Relaxed structures: HfTi4V2N7

In HfTi4V2N7, every V atom was replaced by Al, Cr or Nb. Each began in the structure of HfTi4V2N7, and the atoms and the lattice relaxed within its symmetry.

HfTi4Nb2N7 (R3m), held on the lattice of HfTi4V2N7, relaxed in PBE:
{"group": "R3m", "cell": {"a": 3.015, "c": 51.495}, "sites": [["Hf", "3a", 0, 0, 0.4273], ["N", "3a", 0, 0, 0.0684], ["N", "3a", 0, 0, 0.2151], ["N", "3a", 0, 0, 0.356], ["N", "3a", 0, 0, 0.4983], ["N", "3a", 0, 0, 0.6437], ["N", "3a", 0, 0, 0.7863], ["N", "3a", 0, 0, 0.932], ["Nb", "3a", 0, 0, 0.5739], ["Nb", "3a", 0, 0, 0.8564], ["Ti", "3a", 0, 0, 0.0002], ["Ti", "3a", 0, 0, 0.1432], ["Ti", "3a", 0, 0, 0.2872], ["Ti", "3a", 0, 0, 0.7119]]}
